Relaxed structures: Ti2Nb2CN3

Biaxial strain was applied to Ti2Nb2CN3 in the (100) plane. Positive strain is tensile. Indices refer to the conventional cell of the ordered crystal (Pmmm). On the tetragonal axes of the simpler crystal in which C and N aren't told apart, (100) is of the type {100}. The atoms and the rest of the lattice relaxed, so that the only stress is the imposed one.

Ti2Nb2CN3 (Pmmm), -1% biaxial strain in the (100) plane, relaxed in PBEsol (GPAW):
{"group": "Pmmm", "cell": {"a": 3.075, "b": 4.267, "c": 6.073}, "sites": [["C", "1d", 0.5, 0, 0.5], ["N", "1b", 0.5, 0, 0], ["N", "2r", 0, 0.5, 0.2488], ["Nb", "2q", 0, 0, 0.2565], ["Ti", "1f", 0.5, 0.5, 0], ["Ti", "1h", 0.5, 0.5, 0.5]]}

Ti2Nb2CN3 (Pmmm), +1% biaxial strain in the (100) plane, relaxed in PBEsol (GPAW):
{"group": "Pmmm", "cell": {"a": 3.035, "b": 4.354, "c": 6.195}, "sites": [["C", "1d", 0.5, 0, 0.5], ["N", "1b", 0.5, 0, 0], ["N", "2r", 0, 0.5, 0.2492], ["Nb", "2q", 0, 0, 0.2576], ["Ti", "1f", 0.5, 0.5, 0], ["Ti", "1h", 0.5, 0.5, 0.5]]}

Ti2Nb2CN3 (Pmmm), +2% biaxial strain in the (100) plane, relaxed in PBEsol (GPAW):
{"group": "Pmmm", "cell": {"a": 3.018, "b": 4.397, "c": 6.257}, "sites": [["C", "1d", 0.5, 0, 0.5], ["N", "1b", 0.5, 0, 0], ["N", "2r", 0, 0.5, 0.2494], ["Nb", "2q", 0, 0, 0.2583], ["Ti", "1f", 0.5, 0.5, 0], ["Ti", "1h", 0.5, 0.5, 0.5]]}

Ti2Nb2CN3 (Pmmm), +2% biaxial strain in the (100) plane, other dimensions held, relaxed in PBEsol (GPAW):
{"group": "Pmmm", "cell": {"a": 3.054, "b": 4.397, "c": 6.257}, "sites": [["C", "1d", 0.5, 0, 0.5], ["N", "1b", 0.5, 0, 0], ["N", "2r", 0, 0.5, 0.2492], ["Nb", "2q", 0, 0, 0.2586], ["Ti", "1f", 0.5, 0.5, 0], ["Ti", "1h", 0.5, 0.5, 0.5]]}
